Relaxed structures: Ba4Ga8PSe15

A second P atom was put on Se sites at different distances from the first, in P-doped BaGa2Se4. All runs used one cell of 28 atoms, in which the atoms and the lattice relaxed.

Ba4Ga8PSe15 (P2), spin-polarized, relaxed in HSE06:
{"group": "P2", "cell": {"a": 6.311, "b": 23.004, "c": 6.479, "beta": 118.74}, "sites": [["Ba", "1a", 0, 0.1246, 0], ["Ba", "1a", 0, 0.3745, 0], ["Ba", "1a", 0, 0.6248, 0], ["Ba", "1a", 0, 0.8737, 0], ["Ga", "2e", 0.2582, 0.7505, 0.5182], ["Ga", "2e", 0.2586, 0.9991, 0.509], ["Ga", "2e", 0.2586, 0.2498, 0.5185], ["Ga", "2e", 0.2597, 0.5001, 0.5174], ["P", "1d", 0.5, 0.9217, 0.5], ["Se", "1b", 0, 0.1698, 0.5], ["Se", "1b", 0, 0.33, 0.5], ["Se", "1b", 0, 0.6704, 0.5], ["Se", "1b", 0, 0.8306, 0.5], ["Se", "1d", 0.5, 0.0812, 0.5], ["Se", "1d", 0.5, 0.42, 0.5], ["Se", "1d", 0.5, 0.5804, 0.5], ["Se", "2e", 0.1461, 0.5001, 0.8225], ["Se", "2e", 0.153, 0.9992, 0.824], ["Se", "2e", 0.3259, 0.25, 0.1771], ["Se", "2e", 0.3263, 0.7503, 0.1771]]}

Ba4Ga8PSe15 (P2), spin-polarized, relaxed in PBEsol:
{"group": "P2", "cell": {"a": 6.254, "b": 22.511, "c": 6.365, "beta": 119.31}, "sites": [["Ba", "1a", 0, 0.1241, 0], ["Ba", "1a", 0, 0.3748, 0], ["Ba", "1a", 0, 0.6257, 0], ["Ba", "1a", 0, 0.8757, 0], ["Ga", "2e", 0.2575, 0.7513, 0.5163], ["Ga", "2e", 0.2577, 0.2496, 0.5169], ["Ga", "2e", 0.259, 0.5003, 0.5164], ["Ga", "2e", 0.2608, 0.9968, 0.5086], ["P", "1d", 0.5, 0.918, 0.5], ["Se", "1b", 0, 0.1673, 0.5], ["Se", "1b", 0, 0.3322, 0.5], ["Se", "1b", 0, 0.6687, 0.5], ["Se", "1b", 0, 0.8336, 0.5], ["Se", "1d", 0.5, 0.0822, 0.5], ["Se", "1d", 0.5, 0.4178, 0.5], ["Se", "1d", 0.5, 0.5828, 0.5], ["Se", "2e", 0.1539, 0.5003, 0.8326], ["Se", "2e", 0.1605, 0.9996, 0.8329], ["Se", "2e", 0.3218, 0.2497, 0.1673], ["Se", "2e", 0.3224, 0.7508, 0.1672]]}

Ba4Ga8PSe15 (P2), spin-polarized, relaxed in r2SCAN:
{"group": "P2", "cell": {"a": 6.3, "b": 22.959, "c": 6.471, "beta": 118.76}, "sites": [["Ba", "1a", 0, 0.1247, 0], ["Ba", "1a", 0, 0.3746, 0], ["Ba", "1a", 0, 0.6248, 0], ["Ba", "1a", 0, 0.8739, 0], ["Ga", "2e", 0.2573, 0.7504, 0.5163], ["Ga", "2e", 0.2578, 0.2498, 0.5167], ["Ga", "2e", 0.2581, 0.9989, 0.5068], ["Ga", "2e", 0.2587, 0.5001, 0.5155], ["P", "1d", 0.5, 0.9215, 0.5], ["Se", "1b", 0, 0.1696, 0.5], ["Se", "1b", 0, 0.3303, 0.5], ["Se", "1b", 0, 0.67, 0.5], ["Se", "1b", 0, 0.8307, 0.5], ["Se", "1d", 0.5, 0.0814, 0.5], ["Se", "1d", 0.5, 0.4198, 0.5], ["Se", "1d", 0.5, 0.5807, 0.5], ["Se", "2e", 0.1491, 0.5001, 0.8235], ["Se", "2e", 0.1561, 0.9993, 0.8246], ["Se", "2e", 0.3274, 0.25, 0.1761], ["Se", "2e", 0.3279, 0.7503, 0.1761]]}

Ba2Ga4PSe7 (C222), close pair, spin-polarized, relaxed in HSE06:
{"group": "C222", "cell": {"a": 6.312, "b": 11.298, "c": 23.031}, "sites": [["Ba", "2a", 0, 0, 0], ["Ba", "2d", 0, 0, 0.5], ["Ba", "4i", 0, 0, 0.2503], ["Ga", "8l", 0.0008, 0.2591, 0.8747], ["Ga", "8l", 0.0041, 0.2544, 0.3765], ["P", "4k", 0.25, 0.25, 0.4538], ["Se", "4k", 0.25, 0.25, 0.2946], ["Se", "4k", 0.25, 0.25, 0.7946], ["Se", "4k", 0.25, 0.25, 0.9547], ["Se", "8l", 0.236, 0.0878, 0.1252], ["Se", "8l", 0.2431, 0.0871, 0.6238]]}

Ba2Ga4PSe7 (C222), close pair, spin-polarized, relaxed in PBEsol (doubtful):
{"group": "C222", "cell": {"a": 6.263, "b": 11.017, "c": 22.45}, "sites": [["Ba", "2a", 0, 0, 0], ["Ba", "2d", 0, 0, 0.5], ["Ba", "4i", 0, 0, 0.2521], ["Ga", "8l", 0.0007, 0.2585, 0.8741], ["Ga", "8l", 0.0058, 0.2556, 0.3805], ["P", "4k", 0.25, 0.25, 0.459], ["Se", "4k", 0.25, 0.25, 0.2949], ["Se", "4k", 0.25, 0.25, 0.7916], ["Se", "4k", 0.25, 0.25, 0.9568], ["Se", "8l", 0.2378, 0.0827, 0.1258], ["Se", "8l", 0.2433, 0.0828, 0.6235]]}

Ba2Ga4PSe7 (C222), close pair, spin-polarized, relaxed in r2SCAN:
{"group": "C222", "cell": {"a": 6.3, "b": 11.279, "c": 22.99}, "sites": [["Ba", "2a", 0, 0, 0], ["Ba", "2d", 0, 0, 0.5], ["Ba", "4i", 0, 0, 0.2502], ["Ga", "8l", 0.0007, 0.2582, 0.8747], ["Ga", "8l", 0.0048, 0.2533, 0.3767], ["P", "4k", 0.25, 0.25, 0.4539], ["Se", "4k", 0.25, 0.25, 0.2943], ["Se", "4k", 0.25, 0.25, 0.7944], ["Se", "4k", 0.25, 0.25, 0.955], ["Se", "8l", 0.2383, 0.0873, 0.1252], ["Se", "8l", 0.2456, 0.0868, 0.6239]]}

Ba2Ga4PSe7 (P1), middle pair, relaxed in HSE06:
28
Lattice="-6.3421 -0.0769 -0.028 -3.103 5.8041 -0.0678 -0.1015 0.2223 -22.3406" pbc="T T T"
Se -1.731 1.269 -22.332
Se -8.197 4.86 -22.192
Ga -3.366 2.999 -22.015
Ga -6.541 3.086 -21.994
P -4.888 3.169 -20.202
Ba -0.72 0.366 -19.518
Se -7.928 3.763 -18.925
P -4.737 1.896 -18.342
Ga -6.309 3.339 -17.218
Ga -3.162 3.27 -17.207
Se -4.73 5.097 -16.611
Se -1.555 2.92 -15.371
Ba -9.394 5.659 -14.021
Se -4.676 2.77 -13.065
Se -1.419 0.981 -11.169
Ga -3.115 2.698 -11.201
Ga -6.256 2.846 -11.213
Se -7.953 4.559 -11.227
Se -4.693 2.784 -9.373
Ba -3.08 5.733 -8.331
Se -1.527 2.842 -7.356
Se -4.789 0.98 -5.508
Ga -3.116 2.725 -5.515
Ga -6.302 2.906 -5.524
Se -4.627 4.65 -5.529
Se -1.55 2.853 -3.681
Ba -9.399 5.69 -2.699
Se -4.856 2.911 -1.494

Ba2Ga4PSe7 (P1), middle pair, relaxed in PBEsol:
28
Lattice="-6.2767 -0.0717 -0.035 -3.0742 5.6553 -0.0427 -0.1261 0.1117 -21.9033" pbc="T T T"
Se -8.145 4.66 -21.724
Ga -3.38 2.79 -21.574
Ga -6.524 2.85 -21.567
P -4.891 2.93 -19.751
Ba -0.768 0.245 -19.124
Se -7.883 3.52 -18.549
P -4.708 1.637 -17.902
Ga -6.284 3.108 -16.813
Ga -3.176 3.071 -16.791
Se -4.747 4.912 -16.242
Se -1.587 2.76 -14.932
Ba -9.258 5.549 -13.783
Se -4.618 2.742 -12.869
Se -1.405 0.901 -10.98
Ga -3.072 2.643 -10.997
Ga -6.183 2.776 -11.005
Se -7.851 4.513 -11.012
Se -4.635 2.704 -9.149
Ba -9.333 5.507 -8.211
Se -7.781 2.692 -7.301
Se -4.723 0.877 -5.422
Ga -3.079 2.644 -5.415
Ga -6.233 2.807 -5.425
Se -4.587 4.574 -5.412
Se -1.532 2.745 -3.561
Ba -9.289 5.521 -2.658
Se -4.825 2.828 -1.512
Se -1.657 0.923 -0.031

Ba2Ga4PSe7 (P1), middle pair, relaxed in r2SCAN:
28
Lattice="-6.3253 -0.0722 -0.0357 -3.099 5.7839 -0.0577 -0.128 0.1691 -22.2836" pbc="T T T"
Se -1.774 1.189 -22.289
Se -8.193 4.794 -22.125
Ga -3.387 2.933 -21.961
Ga -6.556 3.003 -21.95
P -4.91 3.075 -20.151
Ba -0.785 0.313 -19.452
Se -7.941 3.699 -18.846
P -4.747 1.811 -18.27
Ga -3.192 3.201 -17.123
Ga -6.324 3.255 -17.145
Se -4.768 5.027 -16.533
Se -1.584 2.853 -15.282
Ba -9.346 5.66 -14.01
Se -4.665 2.782 -13.05
Se -1.433 0.967 -11.161
Ga -3.107 2.702 -11.186
Ga -6.243 2.83 -11.198
Se -7.918 4.56 -11.208
Se -4.683 2.769 -9.354
Ba -3.087 5.707 -8.318
Se -1.529 2.828 -7.345
Se -4.771 0.957 -5.507
Ga -3.116 2.716 -5.504
Ga -6.293 2.877 -5.516
Se -4.636 4.635 -5.511
Se -1.556 2.824 -3.664
Ba -9.373 5.661 -2.701
Se -4.844 2.899 -1.503

Ba2Ga4PSe7 (P2), far pair, spin-polarized, relaxed in HSE06:
{"group": "P2", "cell": {"a": 6.313, "b": 23.051, "c": 6.469, "beta": 119.19}, "sites": [["Ba", "1a", 0, 0.1266, 0], ["Ba", "1a", 0, 0.3758, 0], ["Ba", "1a", 0, 0.6258, 0], ["Ba", "1a", 0, 0.8768, 0], ["Ga", "2e", 0.2511, 0.0005, 0.5104], ["Ga", "2e", 0.2584, 0.5001, 0.5182], ["Ga", "2e", 0.2587, 0.7509, 0.5102], ["Ga", "2e", 0.2601, 0.2496, 0.5179], ["P", "1b", 0, 0.0776, 0.5], ["P", "1d", 0.5, 0.8279, 0.5], ["Se", "1b", 0, 0.4199, 0.5], ["Se", "1b", 0, 0.5798, 0.5], ["Se", "1b", 0, 0.9186, 0.5], ["Se", "1d", 0.5, 0.1694, 0.5], ["Se", "1d", 0.5, 0.3294, 0.5], ["Se", "1d", 0.5, 0.669, 0.5], ["Se", "2e", 0.1485, 0.2497, 0.8243], ["Se", "2e", 0.1548, 0.7507, 0.826], ["Se", "2e", 0.3239, 0.4998, 0.1756], ["Se", "2e", 0.3291, 0.0005, 0.1741]]}

Ba2Ga4PSe7 (P2), far pair, spin-polarized, relaxed in PBEsol (doubtful):
{"group": "P2", "cell": {"a": 6.265, "b": 22.471, "c": 6.332, "beta": 119.59}, "sites": [["Ba", "1a", 0, 0.1226, 0], ["Ba", "1a", 0, 0.3742, 0], ["Ba", "1a", 0, 0.6261, 0], ["Ba", "1a", 0, 0.875, 0], ["Ga", "2e", 0.25, 0.0026, 0.5121], ["Ga", "2e", 0.2579, 0.5001, 0.5171], ["Ga", "2e", 0.2587, 0.2481, 0.5166], ["Ga", "2e", 0.2622, 0.754, 0.5118], ["P", "1b", 0, 0.0811, 0.5], ["P", "1d", 0.5, 0.8325, 0.5], ["Se", "1b", 0, 0.4174, 0.5], ["Se", "1b", 0, 0.5824, 0.5], ["Se", "1b", 0, 0.9173, 0.5], ["Se", "1d", 0.5, 0.1658, 0.5], ["Se", "1d", 0.5, 0.3308, 0.5], ["Se", "1d", 0.5, 0.6685, 0.5], ["Se", "2e", 0.1553, 0.2486, 0.8349], ["Se", "2e", 0.1595, 0.7507, 0.8343], ["Se", "2e", 0.3206, 0.5, 0.1653], ["Se", "2e", 0.3258, 0.999, 0.1655]]}

Ba2Ga4PSe7 (P2), far pair, spin-polarized, relaxed in r2SCAN:
{"group": "P2", "cell": {"a": 6.301, "b": 23.008, "c": 6.457, "beta": 119.19}, "sites": [["Ba", "1a", 0, 0.1263, 0], ["Ba", "1a", 0, 0.3756, 0], ["Ba", "1a", 0, 0.6256, 0], ["Ba", "1a", 0, 0.8765, 0], ["Ga", "2e", 0.2493, 0.0008, 0.508], ["Ga", "2e", 0.2575, 0.5001, 0.5163], ["Ga", "2e", 0.2582, 0.7512, 0.5079], ["Ga", "2e", 0.259, 0.2496, 0.516], ["P", "1b", 0, 0.0779, 0.5], ["P", "1d", 0.5, 0.8281, 0.5], ["Se", "1b", 0, 0.4196, 0.5], ["Se", "1b", 0, 0.58, 0.5], ["Se", "1b", 0, 0.9185, 0.5], ["Se", "1d", 0.5, 0.1693, 0.5], ["Se", "1d", 0.5, 0.3297, 0.5], ["Se", "1d", 0.5, 0.6688, 0.5], ["Se", "2e", 0.1513, 0.2497, 0.8254], ["Se", "2e", 0.1577, 0.7505, 0.8266], ["Se", "2e", 0.3256, 0.4998, 0.1746], ["Se", "2e", 0.3314, 0.0004, 0.1735]]}
